Relaxed structures: CoCu2Al3

In CoCu2Al3, every Co atom was replaced by Ni, Rh or Ir. Each began in the structure of CoCu2Al3, and the atoms and the lattice relaxed within its symmetry.

CoCu2Al3 (Fmm2), unstable to distortion according to a learned potential, relaxed in PBE (CP2K):
{"group": "Fmm2", "cell": {"a": 4.763, "b": 8.997, "c": 7.839}, "sites": [["Al", "4a", 0, 0, 0.6676], ["Al", "8c", 0, 0.1473, 0.012], ["Co", "4a", 0, 0, 0.2777], ["Cu", "8b", 0.25, 0.25, 0.2654]]}

NiCu2Al3 (Fmm2), unstable to distortion according to a learned potential, relaxed in PBE (CP2K):
{"group": "Fmm2", "cell": {"a": 4.886, "b": 8.835, "c": 8.244}, "sites": [["Al", "4a", 0, 0, 0.6988], ["Al", "8c", 0, 0.1598, 0.0121], ["Cu", "8b", 0.25, 0.25, 0.2657], ["Ni", "4a", 0, 0, 0.2456]]}

RhCu2Al3 (Fmm2), unstable to distortion according to a learned potential, relaxed in PBE (CP2K):
{"group": "Fmm2", "cell": {"a": 4.763, "b": 9.392, "c": 7.671}, "sites": [["Al", "4a", 0, 0, 0.6612], ["Al", "8c", 0, 0.1413, 0.006], ["Cu", "8b", 0.25, 0.25, 0.2579], ["Rh", "4a", 0, 0, 0.3108]]}

IrCu2Al3 (Fmm2), held on the lattice of CoCu2Al3, relaxed in PBE (CP2K):
{"group": "Fmm2", "cell": {"a": 4.758, "b": 9.009, "c": 7.815}, "sites": [["Al", "4a", 0, 0, 0.6562], ["Al", "8c", 0, 0.1459, 0.0058], ["Cu", "8b", 0.25, 0.25, 0.2579], ["Ir", "4a", 0, 0, 0.3164]]}
